Relaxed structures: Cs2Se2O5

One point defect at a time was put into Cs2Se2O5: O vacancy (site 4 of 5); Cs vacancy (7-fold site). The perfect cell has 27 atoms. Its lattice was held, and the atoms relaxed.

A neutral O vacancy (site 4 of 5) in Cs2Se2O5 (P1), 27-atom cell, relaxed in PBEsol:
26
Lattice="-6.1919 5.4946 -0.3453 3.823 2.9084 -6.7631 -1.9907 -7.66 -7.4834" pbc="T T T"
O -4.806 0.929 -11.64
Cs -1.425 -0.185 -10.953
O -2.752 -2.934 -10.549
O -3.008 2.428 -10.323
Se -4.544 1.788 -10.239
O -4.117 0.349 -9.076
O 2.111 0.694 -8.6
O -6.765 -0.049 -8.472
O -0.526 -0.183 -8.121
O -0.883 5.317 -7.955
Se -5.289 0.082 -7.687
Cs -2.017 -2.826 -7.39
Se 0.924 -0.028 -7.314
Cs -2.059 2.445 -7.282
O -5.192 -3.611 -7.189
Se 0.592 5.441 -7.176
O -5.274 1.594 -6.974
Cs -2.345 7.891 -6.943
O 0.767 1.307 -6.316
O -2.36 -2.284 -4.558
O -2.576 3.279 -4.412
Cs -5.667 2.188 -4.081
Cs 0.48 1.959 -3.504
Se -2.317 -1.173 -3.248
Se -2.336 4.18 -3.035
O -2.04 2.758 -1.794

A neutral Cs vacancy (7-fold site) in Cs2Se2O5 (P1), 27-atom cell, spin-polarized, relaxed in PBEsol:
26
Lattice="-6.1919 5.4946 -0.3453 3.823 2.9084 -6.7631 -1.9907 -7.66 -7.4834" pbc="T T T"
O -4.58 0.892 -11.322
Cs -1.76 -0.337 -11.146
O -2.703 -3.131 -10.299
Se -4.477 1.769 -9.924
O -2.973 2.482 -9.885
O 1.844 0.641 -9.139
O -4.084 0.358 -8.688
O -0.587 -5.253 -8.238
O -0.623 -0.021 -8.172
O -0.639 4.849 -7.692
Se 0.909 0.34 -7.619
Se -5.489 0.095 -7.54
Cs -1.925 -2.651 -7.231
Se 0.959 4.825 -7.25
O -4.513 -4.364 -7.092
O 0.849 1.832 -6.861
Cs -2.236 2.364 -6.914
O -5.426 1.515 -6.656
O -3.23 -1.457 -4.726
O -2.805 3.629 -4.246
O -0.782 -0.613 -4.101
Cs -5.517 2.161 -3.777
Cs 0.828 1.898 -3.647
Se -2.329 -0.761 -3.521
Se -2.295 4.037 -2.724
O -2.02 2.267 -2.065
